Relaxed structures: BaPdP

Films of BaPdP were cut with (100) or (110) faces. Each has the bulk's composition, and bare surfaces. Indices refer to the conventional cell of the ordered crystal (I41md). The in-plane lattice was held at the bulk's, and all atoms relaxed.

The (110) surface of BaPdP (I41md), 12.4 Å film, relaxed in r2SCAN:
24
Lattice="6.2747 0 0 -3.1373 7.3391 0 0 0 23.8235" pbc="T T F"
Ba 4.572 3.605 6.396
P 1.361 2.565 6.632
Pd 1.764 4.841 6.705
Ba 3.16 0.021 7.908
Pd -0.058 1.192 7.928
P 3.19 6.171 8.041
P 4.716 2.454 9.491
Pd -1.543 4.963 9.476
Ba 1.576 3.648 9.678
P 0.031 6.144 11.047
Pd 3.167 1.263 11.09
Ba 0.027 0.022 11.18
Ba -1.542 3.691 12.644
Pd 1.598 4.933 12.734
P 1.599 2.474 12.776
Ba 0.007 7.318 14.146
Pd 0.025 1.294 14.348
P 3.147 6.123 14.332
P 4.759 2.501 15.783
Ba 1.591 3.691 15.915
Pd -1.627 4.862 15.896
Pd 3.332 1.171 17.119
P -0.207 6.235 17.191
Ba 3.003 7.275 17.428

The (110) surface of BaPdP (I41md), 12.4 Å film, relaxed in PBEsol:
24
Lattice="6.1849 0 0 -3.0924 7.2423 0 0 0 23.8235" pbc="T T F"
Ba 4.509 3.562 6.474
P 1.359 2.522 6.704
Pd 1.734 4.785 6.763
Ba 3.114 0.017 7.957
Pd -0.067 1.18 7.984
P 3.135 6.088 8.116
P 4.643 2.424 9.526
Pd -1.512 4.889 9.517
Ba 1.556 3.595 9.705
Pd 3.116 1.252 11.108
P 0.035 6.064 11.053
Ba 0.025 0.024 11.19
Ba -1.521 3.645 12.634
Pd 1.57 4.873 12.715
P 1.581 2.443 12.771
Ba 0.01 7.216 14.118
Pd 0.034 1.268 14.306
P 3.096 6.045 14.298
P 4.681 2.467 15.707
Pd -1.614 4.802 15.839
Ba 1.568 3.638 15.866
Pd 3.28 1.164 17.06
P -0.187 6.143 17.12
Ba 2.963 7.183 17.349
